La2Hf2O7 (C2/m)

This crystal was built from La2Ti2O7 (C2/m) by replacing Ti by Hf.

r2SCAN: meta-GGA DFT (VASP), gave the structure
G0W0@r2SCAN: many-body GW (VASP), at the r2SCAN geometry
PBEsol: plane-wave DFT (VASP), relaxed for itself

Computing times, on virtual CPUs of a shared Intel Xeon server
Method | k-points | One run
r2SCAN (VASP) | 5×5×5 | 5.1 min on 2 CPUs
PBEsol (VASP) | 5×5×5 | 6.9 min on 1 CPU
SCAN (VASP) | 5×5×5 | 3.6 min on 4 CPUs
OFR2 (VASP) | 5×5×5 | 11 min on 4 CPUs
RS-DDH (VASP) | 3×3×3 | 9.7 min on 8 CPUs
HSE06 (VASP) | 3×3×3 | 8.5 min on 8 CPUs
G0W0@r2SCAN (VASP) | 2×2×2 | 6.1 min on 16 CPUs
evGW0@r2SCAN (VASP) | 2×2×2 | 8.4 min on 16 CPUs
G0W0+BSE (VASP) | 4×4×4 | 17 min on 16 CPUs
One run is the wall time to compute the 11-atom cell from scratch, at fixed geometry with those k-points, plus any analysis of its bands, orbitals and charges, which differs between methods. One run of RS-DDH (VASP) leaves out the run for its permittivity. The time of a method with +BSE in its name includes its semilocal bands and screening, but not the run whose gap it borrows.

The G0W0@r2SCAN gap is rough, as its basis and k-mesh aren't fully converged. The thermal expansion is from quasi-harmonic theory to first order, for the perfect crystal. Against 74 measured crystals, r2SCAN's mean coefficient was typically 10% off, and one time in ten 30% or more. PBEsol's was no worse, at 9% and 21%. The phonons were computed in supercells, with k-meshes of their own.

data_La2Hf2O7
_symmetry_space_group_name_H-M 'C2/m'
_symmetry_Int_Tables_number 12
_cell_length_a 7.094
_cell_length_b 10.09
_cell_length_c 5.615
_cell_angle_alpha 90
_cell_angle_beta 100.8
_cell_angle_gamma 90
loop_
_atom_site_label
_atom_site_fract_x
_atom_site_fract_y
_atom_site_fract_z
O1 0 0 0.5
O2 0.5589 0 0.2835
O3 0.2308 0.1623 0.2053
Hf1 0.2526 0 0.4002
La1 0 0.3081 0

Property | r2SCAN | G0W0@r2SCAN | PBEsol
Band gap (eV) | 4.60 | 5.72 | 4.07
Formation energy (eV/atom) | −3.775 | n/a | −3.530
Volume per atom (Å³) | 17.94 | n/a | 17.69
Mean linear thermal expansion coefficient at 300 K (10⁻⁶/K) | 0.737 | n/a | 0.327

In r2SCAN the gap is indirect; the valence edge is mainly O p. The self-consistent evGW0@r2SCAN in the program VASP gives a band gap of 5.92 eV. LDA in the program GPAW has no result, as it didn't converge within the allowed steps. Excitons were added by the Bethe-Salpeter equation (G0W0+BSE, in VASP), on PBEsol bands moved rigidly to the gap of G0W0@r2SCAN. The equation's k-mesh and limited bands can put its refractive index 5% off, or 10% near the absorption edge. Too narrow a borrowed gap puts the excitons too low by as much, and an index too high. In G0W0+BSE, the mean refractive index at 589 nm is 1.95.

A sample of this composition has been made, with a cell that fits Fd-3m (Anand et al., 2015).

At 0 K, r2SCAN finds no imaginary vibration at the zone centre.